Relaxed structures: BaSnF6

Biaxial strain was applied to BaSnF6 in the (111) plane. Positive strain is tensile. Indices refer to the conventional cell of the ordered crystal (Fm-3m). The atoms and the rest of the lattice relaxed, so that the only stress is the imposed one.

BaSnF6 (Fm-3m), relaxed in HSE06 (VASP):
{"group": "Fm-3m", "cell": {"a": 9.12}, "sites": [["Ba", "4a", 0, 0, 0], ["F", "24e", 0, 0, 0.2834], ["Sn", "4b", 0, 0, 0.5]]}

BaSnF6 (Fm-3m), relaxed in PBEsol (GPAW):
{"group": "Fm-3m", "cell": {"a": 9.089}, "sites": [["Ba", "4a", 0, 0, 0], ["F", "24e", 0, 0, 0.2825], ["Sn", "4b", 0, 0, 0.5]]}

BaSnF6 (Fm-3m), -1.6% biaxial strain in the (111) plane, relaxed in HSE06 (VASP):
{"group": "R-3m", "cell": {"a": 6.345, "c": 16.194}, "sites": [["Ba", "3a", 0, 0, 0], ["F", "18h", 0.0412, 0.5206, 0.2376], ["Sn", "3b", 0, 0, 0.5]]}

BaSnF6 (Fm-3m), -1.6% biaxial strain in the (111) plane, relaxed in PBEsol (GPAW):
{"group": "R-3m", "cell": {"a": 6.324, "c": 16.153}, "sites": [["Ba", "3a", 0, 0, 0], ["F", "18h", 0.0399, 0.52, 0.2378], ["Sn", "3b", 0, 0, 0.5]]}

BaSnF6 (Fm-3m), -1.6% biaxial strain in the (111) plane, relaxed in r2SCAN (VASP):
{"group": "R-3m", "cell": {"a": 6.343, "c": 16.208}, "sites": [["Ba", "3a", 0, 0, 0], ["F", "18h", 0.0404, 0.5202, 0.2376], ["Sn", "3b", 0, 0, 0.5]]}

BaSnF6 (Fm-3m), -0.8% biaxial strain in the (111) plane, relaxed in HSE06 (VASP):
{"group": "R-3m", "cell": {"a": 6.396, "c": 15.993}, "sites": [["Ba", "3a", 0, 0, 0], ["F", "18h", 0.0429, 0.5215, 0.2382], ["Sn", "3b", 0, 0, 0.5]]}

BaSnF6 (Fm-3m), -0.8% biaxial strain in the (111) plane, relaxed in PBEsol (GPAW):
{"group": "R-3m", "cell": {"a": 6.376, "c": 15.952}, "sites": [["Ba", "3a", 0, 0, 0], ["F", "18h", 0.0416, 0.5208, 0.2384], ["Sn", "3b", 0, 0, 0.5]]}

BaSnF6 (Fm-3m), -0.8% biaxial strain in the (111) plane, relaxed in r2SCAN (VASP):
{"group": "R-3m", "cell": {"a": 6.394, "c": 16.0}, "sites": [["Ba", "3a", 0, 0, 0], ["F", "18h", 0.0422, 0.5211, 0.2383], ["Sn", "3b", 0, 0, 0.5]]}

BaSnF6 (Fm-3m), +0.8% biaxial strain in the (111) plane, relaxed in HSE06 (VASP):
{"group": "R-3m", "cell": {"a": 6.5, "c": 15.596}, "sites": [["Ba", "3a", 0, 0, 0], ["F", "18h", 0.0462, 0.5231, 0.2395], ["Sn", "3b", 0, 0, 0.5]]}

BaSnF6 (Fm-3m), +0.8% biaxial strain in the (111) plane, relaxed in PBEsol (GPAW):
{"group": "R-3m", "cell": {"a": 6.478, "c": 15.53}, "sites": [["Ba", "3a", 0, 0, 0], ["F", "18h", 0.045, 0.5225, 0.2399], ["Sn", "3b", 0, 0, 0.5]]}

BaSnF6 (Fm-3m), +0.8% biaxial strain in the (111) plane, relaxed in r2SCAN (VASP):
{"group": "R-3m", "cell": {"a": 6.497, "c": 15.567}, "sites": [["Ba", "3a", 0, 0, 0], ["F", "18h", 0.0457, 0.5228, 0.2398], ["Sn", "3b", 0, 0, 0.5]]}

BaSnF6 (Fm-3m), +1.6% biaxial strain in the (111) plane, relaxed in HSE06 (VASP):
{"group": "R-3m", "cell": {"a": 6.551, "c": 15.375}, "sites": [["Ba", "3a", 0, 0, 0], ["F", "18h", 0.0478, 0.5239, 0.2403], ["Sn", "3b", 0, 0, 0.5]]}

BaSnF6 (Fm-3m), +1.6% biaxial strain in the (111) plane, relaxed in PBEsol (GPAW):
{"group": "R-3m", "cell": {"a": 6.53, "c": 15.324}, "sites": [["Ba", "3a", 0, 0, 0], ["F", "18h", 0.0467, 0.5234, 0.2407], ["Sn", "3b", 0, 0, 0.5]]}

BaSnF6 (Fm-3m), +1.6% biaxial strain in the (111) plane, relaxed in r2SCAN (VASP):
{"group": "R-3m", "cell": {"a": 6.549, "c": 15.345}, "sites": [["Ba", "3a", 0, 0, 0], ["F", "18h", 0.0474, 0.5237, 0.2406], ["Sn", "3b", 0, 0, 0.5]]}

BaSnF6 (Fm-3m), +1.6% biaxial strain in the (111) plane, other dimensions held, relaxed in HSE06 (VASP):
{"group": "R-3m", "cell": {"a": 6.551, "c": 15.794}, "sites": [["Ba", "3a", 0, 0, 0], ["F", "18h", 0.0476, 0.5238, 0.2389], ["Sn", "3b", 0, 0, 0.5]]}

BaSnF6 (Fm-3m), +1.6% biaxial strain in the (111) plane, other dimensions held, relaxed in PBEsol (GPAW):
{"group": "R-3m", "cell": {"a": 6.53, "c": 15.743}, "sites": [["Ba", "3a", 0, 0, 0], ["F", "18h", 0.0463, 0.5232, 0.2392], ["Sn", "3b", 0, 0, 0.5]]}

BaSnF6 (Fm-3m), +1.6% biaxial strain in the (111) plane, other dimensions held, relaxed in r2SCAN (VASP):
{"group": "R-3m", "cell": {"a": 6.549, "c": 15.789}, "sites": [["Ba", "3a", 0, 0, 0], ["F", "18h", 0.047, 0.5235, 0.2391], ["Sn", "3b", 0, 0, 0.5]]}
